Crystal record: MoGaB4 (Immm)

MoGaB4 was modelled from MoAlB4 (Immm) by replacing Al by Ga.

PBEsol: plane-wave DFT, gave the structure
HSE06: hybrid DFT, relaxed for itself

Computing times, on virtual CPUs of a shared AMD EPYC server
Method | k-points | One run
PBEsol | 15×15×15 | 72 s on 1 CPU
r2SCAN | 15×15×15 | 1.7 min on 1 CPU
HSE06 | 12×12×12 | 36 s on 8 CPUs
PBEsol+DMFT (w2dynamics) | 12×12×12 | not given
One run is the wall time to compute the 6-atom cell from scratch, at fixed geometry with those k-points, plus any analysis of its bands, orbitals and charges, which differs between methods. DMFT's k-points and times are for primitive cells, which can have fewer atoms, and one run covers its bands and all the iterations of its loop.

The plasma energy is the unscreened one, from the bands' slopes on the Fermi surface, which was sampled on a fine grid of its own, and not on the k-mesh. It is not the plasmon's energy, which is shifted by transitions between bands. Among metals that have been measured, Drude fits to optical data mostly come within 10% of such values for simple and noble metals. They are up to about 40% lower for transition metals and their compounds, and lower still for strongly correlated ones. The mean over directions is a root mean square. The resistivity is only the part that phonons cause in a perfect, ordered crystal, by the Boltzmann equation with harmonic phonons and no thermal expansion. In tests, half of 74 compounds measured 1.1 to 2 times r2SCAN's value, or 1.2 to 2.1 times PBEsol's, in part from their defects. A quarter measured more, carbides often several times as much, and a few about a third less than was computed. The mean over directions is the inverse of the mean conductivity, and is near a polycrystal's value. HSE06 tends to make a metal's bands too wide and its moments too large, so a GGA is often nearer to measurement.

Method | Formation energy (eV/atom) | Volume per atom (Å³) | Resistivity from phonons at 300 K (mean over directions), in μΩ cm | Drude plasma energy (mean over directions), in eV
PBEsol | 0.029 | 8.88 | 25.6 | 6.08
HSE06 | 0.068 | 8.88 | n/a | n/a

It has no band gap in PBEsol, and the states at the Fermi level are mainly Mo d. It has none in HSE06 either. Dynamical mean-field theory (PBEsol+DMFT in w2dynamics; U = 3.2 eV and J = 0.53 eV on Mo d) describes the paramagnet at 600 K. Such results depend on U and J. The paramagnet is a Fermi liquid. It has a mass enhancement of 1.1 and no large unscreened d moment.

At 0 K, PBEsol finds no imaginary vibration in a supercell of 750 atoms, though r2SCAN in a DFT program finds an imaginary vibration in a supercell of 750 atoms, which may only come from too few k-points. In PBEsol it is unstable against its elements.

Orthorhombic, Immm (No. 71), with a = 2.970 Å, b = 5.235 Å, c = 6.853 Å
B 8l (0, 0.337, 0.246)
Ga 2c (0, 0, 1/2)
Mo 2a (0, 0, 0)